Relaxed structures: Ba2Ag4BiAs3

One point defect at a time was put into Ba2Ag4BiAs3: As vacancy (4-fold site); Bi-on-As antisite (5-fold site); Ag interstitial. The perfect cell has 30 atoms. Its lattice was held, and the atoms relaxed.

A neutral As vacancy (4-fold site) in Ba2Ag4BiAs3 (P-4m2), 30-atom cell, relaxed in r2SCAN:
{"group": "C222", "cell": {"a": 6.543, "b": 19.63, "c": 11.595}, "sites": [["Ag", "2a", 0, 0, 0], ["Ag", "2b", 0, 0.5, 0], ["Ag", "4g", 0, 0.1694, 0], ["Ag", "4g", 0, 0.3314, 0], ["Ag", "4k", 0.25, 0.25, 0.3591], ["Ag", "8l", 0.2217, 0.4115, 0.6492], ["As", "4h", 0, 0.3273, 0.5], ["As", "4k", 0.25, 0.25, 0.1337], ["As", "8l", 0.2499, 0.4164, 0.8713], ["Ba", "4k", 0.25, 0.25, 0.7648], ["Ba", "8l", 0.2457, 0.0834, 0.2296], ["Bi", "2c", 0, 0.5, 0.5], ["Bi", "4h", 0, 0.1592, 0.5]]}

A neutral As vacancy (4-fold site) in Ba2Ag4BiAs3 (P-4m2), 30-atom cell, relaxed in PBEsol:
{"group": "C222", "cell": {"a": 6.458, "b": 19.373, "c": 11.422}, "sites": [["Ag", "2a", 0, 0, 0], ["Ag", "2b", 0, 0.5, 0], ["Ag", "4g", 0, 0.1696, 0], ["Ag", "4g", 0, 0.3311, 0], ["Ag", "4k", 0.25, 0.25, 0.3595], ["Ag", "8l", 0.2212, 0.4113, 0.6506], ["As", "4h", 0, 0.3282, 0.5], ["As", "4k", 0.25, 0.25, 0.133], ["As", "8l", 0.2497, 0.4162, 0.8734], ["Ba", "4k", 0.25, 0.25, 0.7645], ["Ba", "8l", 0.2451, 0.0832, 0.2295], ["Bi", "2c", 0, 0.5, 0.5], ["Bi", "4h", 0, 0.1584, 0.5]]}

A neutral Bi-on-As antisite (5-fold site) in Ba2Ag4BiAs3 (P-4m2), 30-atom cell, relaxed in r2SCAN:
30
Lattice="4.6268 4.6268 0 -4.6268 9.2536 0 0 0 11.5954" pbc="T T T"
Ag -2.313 6.94 0.012
Ag 0 9.254 0.015
Ag -0.032 4.852 0.071
Ag 2.084 6.972 0.07
Ag -2.084 11.535 0.07
Ag 0.032 13.656 0.071
As 2.313 4.627 1.497
As -2.298 9.236 1.529
As 2.298 9.271 1.529
Ba 0 2.313 2.593
Ba -0.015 6.965 2.783
Ba 0.015 11.543 2.783
Ag -2.282 4.623 4.106
Ag 2.313 4.627 4.064
Ag -2.345 9.257 4.106
Bi 2.311 2.325 5.768
As 0.015 4.632 5.772
As 4.612 4.621 5.772
Bi -2.313 6.94 5.795
Bi 2.315 6.928 5.768
As 0 9.254 5.793
Ag 0 2.313 7.417
Ag 0.014 6.908 7.455
Ag -0.014 11.599 7.455
Ba 2.313 4.627 8.873
Ba -2.271 9.223 8.854
Ba 2.271 9.284 8.854
As -0.047 6.986 10.028
As 0.047 11.521 10.028
Bi 0 2.313 10.212

A neutral Bi-on-As antisite (5-fold site) in Ba2Ag4BiAs3 (P-4m2), 30-atom cell, relaxed in PBEsol:
30
Lattice="4.5663 4.5663 0 -4.5663 9.1327 0 0 0 11.4216" pbc="T T T"
Ag -2.283 6.85 0.01
Ag 0 9.133 0.013
Ag -0.03 4.787 0.073
Ag 2.057 6.88 0.073
Ag -2.057 11.386 0.073
Ag 0.03 13.478 0.073
As 2.283 4.566 1.457
As -2.268 9.115 1.487
As 2.268 9.15 1.487
Ba 0 2.283 2.562
Ba -0.015 6.871 2.742
Ba 0.015 11.394 2.742
Ag -2.26 4.564 4.036
Ag 2.283 4.566 3.997
Ag -2.306 9.135 4.036
Bi 2.284 2.293 5.681
As 0.01 4.571 5.685
As 4.557 4.562 5.685
Bi -2.283 6.85 5.708
Bi 2.283 6.839 5.681
As 0 9.133 5.705
Ag 0 2.283 7.308
Ag 0.012 6.823 7.351
Ag -0.012 11.442 7.351
Ba 2.283 4.566 8.742
Ba -2.245 9.105 8.723
Ba 2.245 9.161 8.723
As -0.051 6.899 9.892
As 0.051 11.366 9.892
Bi 0 2.283 10.074

A neutral Ag interstitial in Ba2Ag4BiAs3 (P-4m2), 30-atom cell, relaxed in r2SCAN:
31
Lattice="4.6268 4.6268 0 -4.6268 9.2536 0 0 0 11.5954" pbc="T T T"
Ag -2.313 6.94 0.004
Ag 2.439 7.072 0.038
Ag -2.439 11.436 0.038
Ag -0.134 4.607 0.086
Ag -4.493 9.273 0.086
Ag 0 9.254 0.056
As 2.313 4.627 1.359
As -2.269 9.237 1.558
As 2.269 9.27 1.558
Ba -0.015 6.916 2.627
Ba 0.015 11.591 2.627
Ba 0 2.313 2.754
Ag 2.313 4.627 3.939
Ag 2.083 9.218 4.121
Ag -2.083 9.289 4.121
As 0.022 4.984 5.38
As -0.022 13.524 5.38
Bi 2.309 2.333 5.817
Bi -2.313 6.94 5.802
Bi 2.318 6.921 5.817
As 0 9.254 5.902
Ag -0.064 0.991 7.475
Ag 0.064 3.635 7.475
Ag 0.037 6.625 7.58
Ag -0.037 11.882 7.58
Ba -2.08 9.208 8.962
Ba 2.08 9.299 8.962
Ba 2.313 4.627 9.401
As 0 2.313 9.842
As 0 6.9 10.148
As 0 11.607 10.148

A neutral Ag interstitial in Ba2Ag4BiAs3 (P-4m2), 30-atom cell, relaxed in PBEsol:
31
Lattice="4.5663 4.5663 0 -4.5663 9.1327 0 0 0 11.4216" pbc="T T T"
Ag -2.283 6.85 0.015
Ag 2.373 6.979 0.024
Ag -2.373 11.287 0.024
Ag -0.131 4.551 0.073
Ag -4.435 9.148 0.073
Ag 0 9.133 0.053
As 2.283 4.566 1.322
As -2.235 9.11 1.524
As 2.235 9.155 1.524
Ba -0.013 6.828 2.607
Ba 0.013 11.437 2.607
Ba 0 2.283 2.677
Ag 2.283 4.566 3.873
Ag 2.068 9.1 4.062
Ag -2.068 9.165 4.062
As 0.007 4.858 5.282
As -0.007 13.407 5.282
Bi 2.213 2.31 5.733
Bi -2.283 6.85 5.727
Bi 2.353 6.822 5.733
As 0 9.133 5.824
Ag -0.037 0.969 7.413
Ag 0.037 3.598 7.413
Ag 0.056 6.545 7.436
Ag -0.056 11.72 7.436
Ba -2.041 9.075 8.821
Ba 2.041 9.191 8.821
Ba 2.283 4.566 9.243
As 0 2.283 9.763
As -0.001 6.806 10
As 0.001 11.46 10
